Relaxed structures: TlMo2O2Cl7

In TlMo2O2Cl7, one Mo atom in 8 (5-fold site) was replaced by Sc, Sb or Bi. All runs used one cell of 48 atoms, in which the atoms and the lattice relaxed.

TlMo2O2Cl7 (P-1), spin-polarized, relaxed in PBEsol:
{"group": "P-1", "cell": {"a": 6.956, "b": 9.228, "c": 9.952, "alpha": 103.58, "beta": 91.03, "gamma": 108.38}, "sites": [["Cl", "2i", 0.084, 0.855, 0.3496], ["Cl", "2i", 0.0963, 0.8917, 0.8415], ["Cl", "2i", 0.2493, 0.6583, 0.5302], ["Cl", "2i", 0.2848, 0.7004, 0.0644], ["Cl", "2i", 0.4133, 0.0979, 0.1293], ["Cl", "2i", 0.4219, 0.0926, 0.6629], ["Cl", "2i", 0.4648, 0.5183, 0.2716], ["Mo", "2i", 0.2202, 0.6478, 0.2947], ["Mo", "2i", 0.3658, 0.1234, 0.9012], ["O", "2i", 0.0102, 0.4968, 0.232], ["O", "2i", 0.2511, 0.2579, 0.9309], ["Tl", "2i", 0.2332, 0.2601, 0.4374]]}

Sc substituting for Mo (5-fold site) in TlMo2O2Cl7 (P-1), 1 in 8, spin-polarized, relaxed in PBEsol:
48
Lattice="4.1163 8.856 0.0349 2.962 -6.264 -9.5189 -6.9466 2.3477 -9.5625" pbc="T T T"
O -1.066 2.478 -18.328
Cl -2.296 -0.047 -16.574
Cl 1.177 2.79 -15.877
Cl -2.653 3.181 -15.762
Tl -2.915 -2.717 -14.641
Cl 0.29 -1.967 -14.568
Cl -4.167 0.478 -14.003
Tl -0.531 1.285 -13.567
Cl 2.881 4.304 -12.911
Cl -0.973 4.568 -12.796
Mo 0.434 -2.525 -12.291
Mo -2.512 6.235 -12.318
Cl -1.583 -1.397 -12.014
O 1.498 -1.352 -11.793
O -1.498 7.408 -11.739
Cl 0.892 1.846 -11.173
Cl -5.959 1.822 -11.056
Cl -2.581 1.884 -10.83
Cl 4.436 1.988 -10.698
Mo -4.779 3.702 -10.482
Sc 2.09 3.884 -10.492
Cl 0.124 -3.468 -10.173
O 1.003 5.245 -10.185
Cl -2.871 5.177 -10.126
Cl 0.191 8.412 -8.972
Cl 2.845 -0.245 -8.851
O -0.857 0.061 -8.922
Mo -2.096 1.117 -8.659
Mo 4.738 1.301 -8.49
Cl -4.382 2.888 -8.309
Cl 2.673 2.999 -8.15
Cl -0.981 3.041 -8.132
Cl 6.023 3.081 -7.908
O 1.566 -2.515 -7.264
O -1.146 6.189 -7.344
Cl 1.923 6.418 -6.908
Mo -0.187 7.407 -6.765
Mo 2.601 -1.358 -6.687
Cl -2.62 0.797 -6.376
Cl 1.012 0.283 -6.107
Tl 1.049 3.559 -5.66
Cl 4.287 4.366 -5.006
Cl -0.124 6.991 -4.49
Tl 3.108 7.726 -4.036
Cl -0.936 2.123 -3.362
Cl 2.691 1.711 -3.199
Cl 2.372 4.946 -2.493
O 0.968 2.449 -0.626

Sb substituting for Mo (5-fold site) in TlMo2O2Cl7 (P-1), 1 in 8, spin-polarized, relaxed in PBEsol:
48
Lattice="3.7647 9.1217 0.031 3.4836 -6.8195 -9.6311 -7.0076 2.7315 -9.4316" pbc="T T T"
O -0.385 2.15 -18.293
Cl -1.916 -0.162 -16.215
Cl -2.522 3.103 -15.94
Cl 1.518 2.589 -15.445
Tl -2.532 -3.174 -15.187
Cl 0.625 -2.459 -14.585
Cl -4.15 0.629 -13.98
Tl -0.967 1.41 -13.575
Cl -1.047 4.764 -13.105
Cl -1.829 -1.602 -12.591
Cl 3.128 4.341 -12.405
Mo -2.546 6.425 -12.377
Mo 0.464 -2.051 -12.286
Cl 2.455 -3.249 -12.063
O 0.963 -0.473 -12.13
O -1.489 7.58 -11.844
Cl -5.914 2.026 -10.959
Cl 0.984 2.297 -10.945
Cl 4.831 1.23 -10.818
Cl -2.57 2.021 -10.733
Mo -4.685 3.888 -10.419
Sb 1.836 4.413 -10.383
Cl -2.731 5.304 -10.189
O 0.494 5.598 -10.164
Cl -0.036 -2.679 -10.058
Cl 3.437 -1.035 -9.103
O -0.915 0.199 -8.928
Mo 5.329 0.435 -8.731
Cl -0.248 8.889 -8.719
Mo -2.109 1.26 -8.516
Cl 3.007 3.597 -8.546
Cl 6.255 2.465 -8.168
Cl -4.256 3.084 -8.208
Cl -0.904 3.138 -7.96
O 2.097 -3.271 -7.417
O -1.466 6.606 -7.053
Mo 2.918 -1.943 -6.867
Cl 1.633 6.705 -6.949
Cl 1.217 -0.363 -6.698
Mo -0.42 7.775 -6.528
Cl -2.443 0.848 -6.205
Cl 4.072 4.259 -5.171
Tl 0.53 4.181 -4.997
Cl -0.045 7.249 -4.287
Tl 3.346 7.376 -4.301
Cl 2.652 1.551 -3.3
Cl 2.429 4.806 -2.48
O 1.164 2.258 -0.573
